Relaxed structures: MgMnO2

Shear strain was applied to MgMnO2 between [100] and [010]. The strain is the decrease of the right angle between them, in hundredths of a radian. Indices refer to the conventional cell of the ordered crystal (P21/m). On the cubic axes of the simpler crystal in which Mg and Mn aren't told apart, [010] is of the type <110> and [100] is of the type <111>. Only the atoms relaxed in the strained cells.

MgMnO2 (P21/m), +0.75% shear strain between [100] and [010], spin-polarized, relaxed in r2SCAN (VASP):
{"group": "P-1", "cell": {"a": 3.053, "b": 7.428, "c": 7.516, "alpha": 70.5, "beta": 89.86, "gamma": 89.57}, "sites": [["Mg", "2i", 0.25, 0.1906, 0.94], ["Mg", "2i", 0.2506, 0.4385, 0.1837], ["Mn", "2i", 0.2491, 0.941, 0.6916], ["Mn", "2i", 0.2498, 0.6905, 0.4354], ["O", "2i", 0.2496, 0.6826, 0.9419], ["O", "2i", 0.25, 0.9358, 0.1738], ["O", "2i", 0.2501, 0.4378, 0.6997], ["O", "2i", 0.2508, 0.1935, 0.4278]]}

MgMnO2 (P21/m), +0.75% shear strain between [100] and [010], spin-polarized, relaxed in PBEsol (VASP):
{"group": "P-1", "cell": {"a": 3.048, "b": 7.376, "c": 7.507, "alpha": 70.39, "beta": 89.86, "gamma": 89.57}, "sites": [["Mg", "2i", 0.2502, 0.1921, 0.9408], ["Mg", "2i", 0.2505, 0.4374, 0.1859], ["Mn", "2i", 0.2488, 0.9468, 0.6896], ["Mn", "2i", 0.25, 0.6962, 0.4345], ["O", "2i", 0.2496, 0.6836, 0.9404], ["O", "2i", 0.2497, 0.935, 0.1738], ["O", "2i", 0.2505, 0.4385, 0.6966], ["O", "2i", 0.2512, 0.191, 0.427]]}

MgMnO2 (P21/m), +1.5% shear strain between [100] and [010], spin-polarized, relaxed in r2SCAN (VASP):
{"group": "P-1", "cell": {"a": 3.053, "b": 7.428, "c": 7.516, "alpha": 70.5, "beta": 89.71, "gamma": 89.14}, "sites": [["Mg", "2i", 0.2499, 0.1905, 0.94], ["Mg", "2i", 0.2512, 0.4386, 0.1837], ["Mn", "2i", 0.2481, 0.9409, 0.6916], ["Mn", "2i", 0.2496, 0.6905, 0.4354], ["O", "2i", 0.2492, 0.6826, 0.9419], ["O", "2i", 0.2501, 0.9358, 0.1738], ["O", "2i", 0.2502, 0.4378, 0.6997], ["O", "2i", 0.2516, 0.1935, 0.4278]]}

MgMnO2 (P21/m), +1.5% shear strain between [100] and [010], spin-polarized, relaxed in PBEsol (VASP):
{"group": "P-1", "cell": {"a": 3.048, "b": 7.376, "c": 7.507, "alpha": 70.39, "beta": 89.71, "gamma": 89.14}, "sites": [["Mg", "2i", 0.2505, 0.1921, 0.9408], ["Mg", "2i", 0.251, 0.4374, 0.1859], ["Mn", "2i", 0.2477, 0.9468, 0.6896], ["Mn", "2i", 0.25, 0.6963, 0.4345], ["O", "2i", 0.2492, 0.6836, 0.9404], ["O", "2i", 0.2493, 0.935, 0.1738], ["O", "2i", 0.251, 0.4385, 0.6966], ["O", "2i", 0.2524, 0.191, 0.427]]}

MgMnO2 (P21/m), +2.25% shear strain between [100] and [010], spin-polarized, relaxed in r2SCAN (VASP):
{"group": "P-1", "cell": {"a": 3.053, "b": 7.428, "c": 7.516, "alpha": 70.5, "beta": 89.57, "gamma": 88.71}, "sites": [["Mg", "2i", 0.2499, 0.1905, 0.94], ["Mg", "2i", 0.2518, 0.4386, 0.1837], ["Mn", "2i", 0.2471, 0.9407, 0.6916], ["Mn", "2i", 0.2494, 0.6905, 0.4353], ["O", "2i", 0.2487, 0.6826, 0.9419], ["O", "2i", 0.2502, 0.9358, 0.1738], ["O", "2i", 0.2504, 0.4378, 0.6998], ["O", "2i", 0.2525, 0.1936, 0.4279]]}

MgMnO2 (P21/m), +2.25% shear strain between [100] and [010], spin-polarized, relaxed in PBEsol (VASP):
{"group": "P-1", "cell": {"a": 3.048, "b": 7.376, "c": 7.507, "alpha": 70.39, "beta": 89.57, "gamma": 88.71}, "sites": [["Mg", "2i", 0.2507, 0.1921, 0.9407], ["Mg", "2i", 0.2515, 0.4375, 0.1859], ["Mn", "2i", 0.2465, 0.9467, 0.6896], ["Mn", "2i", 0.2499, 0.6963, 0.4345], ["O", "2i", 0.2489, 0.6836, 0.9404], ["O", "2i", 0.249, 0.935, 0.1738], ["O", "2i", 0.2516, 0.4385, 0.6966], ["O", "2i", 0.2536, 0.191, 0.4269]]}
